Relaxed structures: PbSiAsSb

In PbSiAsSb, every As atom was replaced by P or Bi. Each began in the structure of PbSiAsSb, and the atoms and the lattice relaxed within its symmetry.

PbSiPSb (R3m), held on the lattice of PbSiAsSb, relaxed in rev-vdW-DF2 (VASP):
{"group": "R3m", "cell": {"a": 4.128, "c": 27.232}, "sites": [["P", "3a", 0, 0, 0.8981], ["Pb", "3a", 0, 0, 0.5153], ["Sb", "3a", 0, 0, 0.3568], ["Si", "3a", 0, 0, 0.9799]]}
